Relaxed structures: Y2Sc3N5

One point defect at a time was put into Y2Sc3N5: N vacancy (next to 2 Sc and 4 Y); Sc vacancy (site 1 of 2). The perfect cell has 30 atoms. Its lattice was held, and the atoms relaxed.

Y2Sc3N5 (C2/m), relaxed in LDA (Quantum ESPRESSO):
{"group": "C2/m", "cell": {"a": 10.764, "b": 3.253, "c": 7.98, "beta": 119.6}, "sites": [["N", "2c", 0, 0, 0.5], ["N", "4i", 0.1045, 0.5, 0.9087], ["N", "4i", 0.1998, 0, 0.284], ["Sc", "2a", 0, 0, 0], ["Sc", "4i", 0.2048, 0, 0.8098], ["Y", "4i", 0.0978, 0.5, 0.3954]]}

A neutral N vacancy (next to 2 Sc and 4 Y) in Y2Sc3N5 (C2/m), 30-atom cell, relaxed in LDA (Quantum ESPRESSO):
{"group": "C2/m", "cell": {"a": 10.764, "b": 9.76, "c": 7.98, "beta": 119.6}, "sites": [["N", "4h", 0, 0.3313, 0.5], ["N", "4i", 0.1031, 0.5, 0.9079], ["N", "4i", 0.1996, 0, 0.2856], ["N", "8j", 0.1051, 0.1653, 0.9068], ["N", "8j", 0.1998, 0.3317, 0.2857], ["Sc", "2a", 0, 0, 0], ["Sc", "4g", 0, 0.3329, 0], ["Sc", "4i", 0.2137, 0, 0.8265], ["Sc", "8j", 0.2025, 0.3317, 0.8062], ["Y", "4i", 0.1, 0.5, 0.3981], ["Y", "8j", 0.0986, 0.1693, 0.3906]]}

A neutral Sc vacancy (site 1 of 2) in Y2Sc3N5 (C2/m), 30-atom cell, spin-polarized, relaxed in LDA (Quantum ESPRESSO):
{"group": "C2/m", "cell": {"a": 10.764, "b": 9.76, "c": 7.98, "beta": 119.6}, "sites": [["N", "2c", 0, 0, 0.5], ["N", "4h", 0, 0.3313, 0.5], ["N", "4i", 0.1079, 0.5, 0.9124], ["N", "4i", 0.2178, 0, 0.3092], ["N", "8j", 0.1131, 0.1795, 0.901], ["N", "8j", 0.1966, 0.3324, 0.2821], ["Sc", "4g", 0, 0.3297, 0], ["Sc", "4i", 0.2024, 0, 0.8113], ["Sc", "8j", 0.2082, 0.3352, 0.8107], ["Y", "4i", 0.0946, 0.5, 0.3904], ["Y", "8j", 0.0953, 0.1645, 0.3868]]}
